CdZr3N (Cmcm)

This crystal was modelled from MgZr3O (Cmcm) by replacing Mg by Cd, then replacing O by N.

How was it computed?
The geometry is from r2SCAN (our DFT code, 500 eV cutoff) under symmetry constraints. Values from the hybrid HSE06 (our DFT code), PBEsol (our DFT code) and the machine-learned potential MACE-MPA-0 follow a separate relaxation.

Computing times, on virtual CPUs of a shared AMD EPYC server
Method | k-points | One run
r2SCAN (our DFT code) | 11×11×4 | 2.1 min on 1 CPU
PBEsol (our DFT code) | 11×11×4 | 81 s on 1 CPU
r2SCAN+D3(BJ)-ATM (our DFT code) | 11×11×4 | 2.1 min on 2 CPUs
TM (VASP) | 11×11×4 | not given
HSE06 (our DFT code) | 10×10×4 | 51 s on 12 CPUs
MACE-MPA-0 | n/a | under 1 s on 1 CPU
One run is the wall time to compute the 10-atom cell from scratch, at fixed geometry with those k-points, plus any analysis of its bands, orbitals and charges, which differs between methods.

HSE06 tends to make a metal's bands too wide and its moments too large, so a GGA is often nearer to measurement. The density of states is a broadened average over interpolated bands, and can be 20% or more from the value at the Fermi level itself.

Where are the atoms?
data_CdZr3N
_symmetry_space_group_name_H-M 'Cmcm'
_symmetry_Int_Tables_number 63
_cell_length_a 3.352
_cell_length_b 11.943
_cell_length_c 9.168
_cell_angle_alpha 90
_cell_angle_beta 90
_cell_angle_gamma 90
loop_
_atom_site_label
_atom_site_fract_x
_atom_site_fract_y
_atom_site_fract_z
N1 0 0 0
Cd1 0 0.7453 0.25
Zr1 0 0.036 0.25
Zr2 0 0.3788 0.0399

What does the calculation predict?
Property | r2SCAN | HSE06 | PBEsol | MACE-MPA-0
Formation energy (eV/atom) | −0.930 | −0.894 | −0.924 | −0.825
Volume per atom (Å³) | 18.35 | 18.27 | 17.84 | 18.38
Bulk modulus (GPa) | 130 | n/a | 132 | 129
Density of states at E_F (states/eV per atom) | 0.55 | 0.44 | 0.56 | n/a
Shear modulus (GPa) | 72 | n/a | 70 | 54
Debye temperature from elasticity (K) | 397 | n/a | 389 | 346
Highest phonon at Γ (cm⁻¹) | n/a | n/a | 554 | 437

It has no band gap in r2SCAN, and the states at the Fermi level are mainly Zr d. It has none in HSE06 either.

What is known of its stability?
At 0 K, PBEsol finds no imaginary vibration at the zone centre.